Relaxed structures: NaC

In NaC, every Na atom was replaced by Li or K. Each began in the structure of NaC, and the atoms and the lattice relaxed within its symmetry.

NaC (I41/acd), relaxed in PBEsol+D3(BJ) (GPAW):
{"group": "I4_1/acd", "origin": 2, "cell": {"a": 6.612, "c": 12.274}, "sites": [["C", "16f", 0.0673, 0.1827, 0.625], ["Na", "16e", 0.1848, 0, 0.25]]}

LiC (I41/acd), relaxed in PBEsol+D3(BJ) (GPAW):
{"group": "I4_1/acd", "origin": 2, "cell": {"a": 5.886, "c": 10.322}, "sites": [["C", "16f", 0.0755, 0.1745, 0.625], ["Li", "16e", 0.1837, 0, 0.25]]}

KC (I41/acd), relaxed in PBEsol+D3(BJ) (GPAW):
{"group": "I4_1/acd", "origin": 2, "cell": {"a": 7.394, "c": 14.141}, "sites": [["C", "16f", 0.0604, 0.1896, 0.625], ["K", "16e", 0.1897, 0, 0.25]]}

KC (I41/acd), relaxed in LDA (SIESTA):
{"group": "I4_1/acd", "origin": 2, "cell": {"a": 7.411, "c": 14.107}, "sites": [["C", "16f", 0.0615, 0.1885, 0.625], ["K", "16e", 0.1893, 0, 0.25]]}
